Crystal record: Pt2AuAg (Pmm2)

This crystal was built from Ni2AuAg (Pmm2; itself made from PtAu by substitution) by replacing Ni by Pt.

How was it computed?
PBEsol: plane-wave DFT (VASP), gave the structure
SevenNet-0: machine-learned potential, relaxed for itself
r2SCAN: meta-GGA DFT (Quantum ESPRESSO), at the PBEsol geometry

Computing times, on virtual CPUs of a shared server
Method | k-points | One run
PBEsol (VASP) | 14×9×8 | not given
r2SCAN (Quantum ESPRESSO) | 14×9×8 | 5.2 min on 8 CPUs
SevenNet-0 | n/a | under 1 s on 1 CPU
One run is the wall time to compute the 4-atom cell from scratch, at fixed geometry with those k-points, plus any analysis of its bands, orbitals and charges, which differs between methods.

The density of states is a broadened average over interpolated bands, and can be 20% or more from the value at the Fermi level itself. The Fermi velocity is from interpolated bands, which at times puts it 10 to 20% too low.

What does the calculation predict?
Property | PBEsol | SevenNet-0 | r2SCAN
Formation energy (eV/atom) | −0.004 | −0.007 | n/a
Volume per atom (Å³) | 15.80 | 16.68 | n/a
Bulk modulus (GPa) | n/a | 173 | n/a
Density of states at E_F (states/eV per atom) | 0.47 | n/a | 0.43
Mean Fermi velocity (10⁵ m/s) | 6.9 | n/a | 7.5

It has no band gap in PBEsol, and the states at the Fermi level are mainly Pt d.

What is known of its stability?
At 0 K, SevenNet-0 finds no imaginary vibration in a supercell of 64 atoms.

Where are the atoms?
The crystal is orthorhombic (Pmm2). Its primitive cell in POSCAR format:
Pt2AuAg
1.0
2.7715 0 0
0 0 -4.7481
0 4.8019 0
Pt Ag Au
2 1 1
Direct
0 0 0.3347
0.5 0 0.8342
0 0.5 0.9993
0.5 0.5 0.4985